Ir2GaSn (P-6m2)

This crystal was built from Ir2GaSb (P-6m2; itself made from SnCu by substitution) by replacing Sb by Sn.

Method
We optimised the atoms and lattice with plane-wave PBE in GPAW, keeping the symmetry. We then ran r2SCAN (VASP) on the result. For comparison we relaxed it with the machine-learned potential PET-OMAD-S and PBEsol (VASP).

Computing times, on virtual CPUs of a shared server
Method | k-points | One run
PBE (GPAW) | 11×11×7 | 78 s on 2 CPUs
PBEsol (VASP) | 11×11×7 | not given
r2SCAN (VASP) | 11×11×7 | not given
PET-OMAD-S | n/a | under 1 s on 1 CPU
One run is the wall time to compute the 4-atom cell from scratch, at fixed geometry with those k-points, plus any analysis of its bands, orbitals and charges, which differs between methods.

The density of states is a broadened average over interpolated bands, and can be 20% or more from the value at the Fermi level itself. The orbitals' densities at the program's own Fermi level add up to more than the PBE density of states. Two such values in three are over 10% too low, and some by half. The Fermi velocity is from interpolated bands, which at times puts it 10 to 20% too low.

Structure
data_Ir2GaSn
_symmetry_space_group_name_H-M 'P-6m2'
_symmetry_Int_Tables_number 187
_cell_length_a 3.856
_cell_length_b 3.856
_cell_length_c 5.685
_cell_angle_alpha 90
_cell_angle_beta 90
_cell_angle_gamma 120
loop_
_atom_site_label
_atom_site_fract_x
_atom_site_fract_y
_atom_site_fract_z
Ga1 0.3333 0.6667 0.5
Sn1 0 0 0
Ir1 0.6667 0.3333 0.265

Stability
At 0 K, PET-OMAD-S finds it unstable, with imaginary vibration in a supercell of 32 atoms (down to 28i cm⁻¹).

Properties
Property | PBE | PET-OMAD-S | r2SCAN | PBEsol
Formation energy (eV/atom) | −0.178 | −0.168 | n/a | −0.179
Volume per atom (Å³) | 18.30 | 17.67 | n/a | 17.68
Bulk modulus (GPa) | n/a | 165 | n/a | n/a
Density of states at E_F (states/eV per atom) | 0.38 | n/a | 0.34 | 0.35
Mean Fermi velocity (10⁵ m/s) | 5.3 | n/a | 5.8 | 5.7

It has no band gap in PBE, and the states at the Fermi level are mainly Ir d.